Cubic Ta3VC4 from first principles

Ta3VC4 was modelled from Hf3VC4 (Pm-3m; itself made from HfC by substitution) by replacing Hf by Ta.

Method
We optimised the atoms and lattice with plane-wave PBEsol in GPAW, keeping the symmetry. For comparison we relaxed it with the machine-learned potential SevenNet-0 and r2SCAN (VASP).

Computing times, on virtual CPUs of a shared Intel Xeon server
Method | k-points | One run
PBEsol (GPAW) | 8×8×8 | 80 s on 2 CPUs
r2SCAN (VASP) | 8×8×8 | not given
SevenNet-0 | n/a | under 1 s on 1 CPU
One run is the wall time to compute the 8-atom cell from scratch, at fixed geometry with those k-points, plus any analysis of its bands, orbitals and charges, which differs between methods.

PBEsol: This metal's shear constants change too much with the k-mesh or smearing to give. Bulk Ta3VC4 was computed without spin, since parallel spins gain little or nothing in it. At its relaxed geometry under PBEsol, an antiparallel start keeps its moments and ends about 5 meV per magnetic atom lower, which may be the k-mesh's error, so whether it is magnetic is left open. The formation energy's elemental references include diamond-cubic C. The density of states is a broadened average over interpolated bands, and can be 20% or more from the value at the Fermi level itself.

Structure
data_Ta3VC4
_symmetry_space_group_name_H-M 'Pm-3m'
_symmetry_Int_Tables_number 221
_cell_length_a 4.387
_cell_length_b 4.387
_cell_length_c 4.387
_cell_angle_alpha 90
_cell_angle_beta 90
_cell_angle_gamma 90
loop_
_atom_site_label
_atom_site_fract_x
_atom_site_fract_y
_atom_site_fract_z
C1 0 0.5 0.5
C2 0 0 0
V1 0.5 0.5 0.5
Ta1 0 0 0.5

Properties
Formation energy (eV/atom): PBEsol gives −0.598, SevenNet-0 gives −0.535, r2SCAN gives −0.666
Volume per atom (Å³): PBEsol gives 10.55, SevenNet-0 gives 10.84, r2SCAN gives 10.71
Bulk modulus (GPa): PBEsol gives 335, SevenNet-0 gives 336, r2SCAN gives 331
Density of states at E_F (states/eV per atom): PBEsol gives 0.42, r2SCAN gives 0.42
Highest phonon at Γ (cm⁻¹): SevenNet-0 gives 551

It has no band gap in PBEsol, and the states at the Fermi level are mainly V d and Ta d.

Stability
At 0 K, PBEsol in the program VASP finds no imaginary vibration at the zone centre, though SevenNet-0 finds it unstable, with imaginary vibration in a supercell of 64 atoms (down to 78i cm⁻¹).